Relaxed structures: Au4AgIn3Bi2

In Au4AgIn3Bi2, one Bi atom in 6 (11-fold site) was replaced by Mg, Mn or Sn. All runs used one cell of 30 atoms, in which the atoms and the lattice relaxed.

Au4AgIn3Bi2 (P3m1), relaxed in PBEsol (VASP):
{"group": "P3m1", "cell": {"a": 4.469, "c": 13.679}, "sites": [["Ag", "1a", 0, 0, 0.3075], ["Au", "1a", 0, 0, 0.1054], ["Au", "1a", 0, 0, 0.6036], ["Au", "1b", "1/3", "2/3", 0.8802], ["Au", "1c", "2/3", "1/3", 0.5206], ["Bi", "1b", "1/3", "2/3", 0.4199], ["Bi", "1c", "2/3", "1/3", 0.9948], ["In", "1a", 0, 0, 0.8133], ["In", "1b", "1/3", "2/3", 0.1855], ["In", "1b", "1/3", "2/3", 0.6691]]}

Au4AgIn3Bi2 (P3m1), relaxed in SG4 (VASP):
{"group": "P3m1", "cell": {"a": 4.476, "c": 13.578}, "sites": [["Ag", "1a", 0, 0, 0.6917], ["Au", "1a", 0, 0, 0.3976], ["Au", "1a", 0, 0, 0.8954], ["Au", "1b", "1/3", "2/3", 0.1189], ["Au", "1c", "2/3", "1/3", 0.4789], ["Bi", "1b", "1/3", "2/3", 0.5793], ["Bi", "1c", "2/3", "1/3", 0.0056], ["In", "1a", 0, 0, 0.1865], ["In", "1b", "1/3", "2/3", 0.3306], ["In", "1b", "1/3", "2/3", 0.8155]]}

Au4AgIn3Bi2 (P3m1), relaxed in r2SCAN (VASP):
{"group": "P3m1", "cell": {"a": 4.501, "c": 13.897}, "sites": [["Ag", "1a", 0, 0, 0.3074], ["Au", "1a", 0, 0, 0.1067], ["Au", "1a", 0, 0, 0.6067], ["Au", "1b", "1/3", "2/3", 0.8784], ["Au", "1c", "2/3", "1/3", 0.5189], ["Bi", "1b", "1/3", "2/3", 0.4188], ["Bi", "1c", "2/3", "1/3", 0.9947], ["In", "1a", 0, 0, 0.8139], ["In", "1b", "1/3", "2/3", 0.1855], ["In", "1b", "1/3", "2/3", 0.669]]}

Mg substituting for Bi (11-fold site) in Au4AgIn3Bi2 (P3m1), 1 in 6, relaxed in PBEsol (VASP):
{"group": "P31m", "cell": {"a": 7.936, "c": 12.659}, "sites": [["Ag", "3c", 0, 0.7134, 0.6503], ["Au", "1a", 0, 0, 0.1049], ["Au", "2b", "1/3", "2/3", 0.1258], ["Au", "3c", 0, 0.3416, 0.503], ["Au", "3c", 0, 0.6808, 0.4144], ["Au", "3c", 0, 0.6819, 0.8722], ["Bi", "2b", "1/3", "2/3", 0.6077], ["Bi", "3c", 0, 0.3362, 0.0036], ["In", "1a", 0, 0, 0.3175], ["In", "1a", 0, 0, 0.7881], ["In", "2b", "1/3", "2/3", 0.3493], ["In", "2b", "1/3", "2/3", 0.8456], ["In", "3c", 0, 0.6644, 0.1882], ["Mg", "1a", 0, 0, 0.5371]]}

Mn substituting for Bi (11-fold site) in Au4AgIn3Bi2 (P3m1), 1 in 6, spin-polarized, relaxed in PBEsol (VASP):
{"group": "P31m", "cell": {"a": 7.943, "c": 12.584}, "sites": [["Ag", "3c", 0, 0.7121, 0.6457], ["Au", "1a", 0, 0, 0.1141], ["Au", "2b", "1/3", "2/3", 0.1221], ["Au", "3c", 0, 0.3349, 0.505], ["Au", "3c", 0, 0.6746, 0.4157], ["Au", "3c", 0, 0.6848, 0.8679], ["Bi", "2b", "1/3", "2/3", 0.6101], ["Bi", "3c", 0, 0.3267, 0.0032], ["In", "1a", 0, 0, 0.3269], ["In", "1a", 0, 0, 0.7781], ["In", "2b", "1/3", "2/3", 0.3483], ["In", "2b", "1/3", "2/3", 0.8509], ["In", "3c", 0, 0.6621, 0.1892], ["Mn", "1a", 0, 0, 0.538]]}

Sn substituting for Bi (11-fold site) in Au4AgIn3Bi2 (P3m1), 1 in 6, relaxed in PBEsol (VASP):
{"group": "P31m", "cell": {"a": 7.724, "c": 13.606}, "sites": [["Ag", "3c", 0, 0.6812, 0.686], ["Au", "1a", 0, 0, 0.1255], ["Au", "2b", "1/3", "2/3", 0.118], ["Au", "3c", 0, 0.3207, 0.4866], ["Au", "3c", 0, 0.6595, 0.4008], ["Au", "3c", 0, 0.664, 0.8899], ["Bi", "2b", "1/3", "2/3", 0.5793], ["Bi", "3c", 0, 0.3307, 0.0041], ["In", "1a", 0, 0, 0.3368], ["In", "1a", 0, 0, 0.8131], ["In", "2b", "1/3", "2/3", 0.3296], ["In", "2b", "1/3", "2/3", 0.8111], ["In", "3c", 0, 0.6653, 0.1888], ["Sn", "1a", 0, 0, 0.5796]]}

Sn substituting for Bi (11-fold site) in Au4AgIn3Bi2 (P3m1), 1 in 6, relaxed in SG4 (VASP):
{"group": "P31m", "cell": {"a": 7.749, "c": 13.454}, "sites": [["Ag", "3c", 0, 0.6813, 0.684], ["Au", "1a", 0, 0, 0.1249], ["Au", "2b", "1/3", "2/3", 0.117], ["Au", "3c", 0, 0.3204, 0.4866], ["Au", "3c", 0, 0.6588, 0.4025], ["Au", "3c", 0, 0.664, 0.8901], ["Bi", "2b", "1/3", "2/3", 0.5787], ["Bi", "3c", 0, 0.3304, 0.0045], ["In", "1a", 0, 0, 0.3372], ["In", "1a", 0, 0, 0.814], ["In", "2b", "1/3", "2/3", 0.3296], ["In", "2b", "1/3", "2/3", 0.8126], ["In", "3c", 0, 0.6653, 0.1884], ["Sn", "1a", 0, 0, 0.5792]]}

Sn substituting for Bi (11-fold site) in Au4AgIn3Bi2 (P3m1), 1 in 6, relaxed in r2SCAN (VASP):
{"group": "P31m", "cell": {"a": 7.77, "c": 13.854}, "sites": [["Ag", "3c", 0, 0.3175, 0.6874], ["Au", "1a", 0, 0, 0.1267], ["Au", "2b", "1/3", "2/3", 0.1197], ["Au", "3c", 0, 0.3363, 0.8893], ["Au", "3c", 0, 0.3393, 0.3973], ["Au", "3c", 0, 0.6792, 0.4878], ["Bi", "2b", "1/3", "2/3", 0.5808], ["Bi", "3c", 0, 0.6693, 0.0044], ["In", "1a", 0, 0, 0.336], ["In", "1a", 0, 0, 0.8134], ["In", "2b", "1/3", "2/3", 0.3296], ["In", "2b", "1/3", "2/3", 0.8109], ["In", "3c", 0, 0.3348, 0.1883], ["Sn", "1a", 0, 0, 0.5787]]}
